Magnetic moments of TbIrCoP2 (P3221)

The starting structure is that of SrIr2P2 (P3221), with Sr replaced by Tb, and the Ir on one of its sites replaced by Co.

Method
VASP relaxed the atoms and the lattice in PBE, with PBE PAW potentials (P, Co, Tb_3, Ir), a 520 eV cutoff, Gaussian smearing of 0.1 eV and 5×5×4 k-points along the computed cell's own vectors. The spins are collinear and spin–orbit coupling is left out, so no moment has an orbital part. An atom's moment is the part within a sphere round it, so the atoms' moments needn't add up to the cell's.

Computing times, on virtual CPUs of a shared Intel Xeon server
Method | k-points | Work | Runs | Total CPU time
PBE (VASP) | 5×5×4 | 1 cell of 15 atoms, relaxed | 4 | 50 min
A total includes any relaxation, mostly from another method's geometry, and further runs for band edges, spin states, other properties or references, whose cells and meshes can differ.

The 4f electrons of Tb are frozen in the core, as in Tb³⁺, so no computed moment includes theirs. By Hund's rules the free ion has 9 μB, from spin and orbit together, and a crystal's field can lower that. The PBE formation energy is against the pure elements, each relaxed by the same method, and has no fitted corrections. In a test on known compounds, such values lay typically 0.05 eV per atom from measured enthalpies, and over 0.18 in one case of ten. It doesn't show whether the crystal is stable against other compounds.

Structure
The crystal is trigonal (P3221). Its 15-atom cell in JSON:
{"lattice_angstrom": [[6.396, 0.0, 0.0], [-3.198, 5.5391, 0.0], [0.0, 0.0, 6.9848]], "species": ["P", "P", "P", "P", "P", "P", "Co", "Co", "Co", "Tb", "Tb", "Tb", "Ir", "Ir", "Ir"], "fractional": [[0.8709, 0.2353, 0.5418], [0.2353, 0.8709, 0.4582], [0.1291, 0.3645, 0.1249], [0.7647, 0.6355, 0.2085], [0.3645, 0.1291, 0.8751], [0.6355, 0.7647, 0.7915], [0.4845, 0.4845, 0.0], [0.0, 0.5155, 0.3333], [0.5155, 0.0, 0.6667], [0.0, 0.6169, 0.8333], [0.3831, 0.3831, 0.5], [0.6169, 0.0, 0.1667], [0.8593, 0.8593, 0.5], [0.1407, 0.0, 0.1667], [0.0, 0.1407, 0.8333]]}

Spin moments in μB, without the 4f electrons of Tb, in the same order of atoms:
PBE: 0.00 0.00 0.00 0.00 0.00 0.00 0.00 0.00 0.00 0.00 0.00 0.00 0.00 0.00 0.00

Results
Property | Method and value
Net spin moment of the 15-atom cell, without the 4f electrons of Tb | PBE gives 0.00 μB
Formation energy | PBE gives −0.951 eV/atom
Volume | PBE gives 16.50 Å³ per atom

In PBE the state given has no atom with a moment of 0.1 μB or more, and no gap or one of under 0.1 eV. Its spins started with sizes of 2.5 μB on Co. The crystal was first relaxed from a start with parallel spins, and one other pattern of signs was then tried at that geometry. That ended with much the same moments as the first. An order that wasn't tried may lie lower. The relaxation kept the symmetry of the atoms and their starting spins. Any distortions of under 0.02 Å were then averaged out.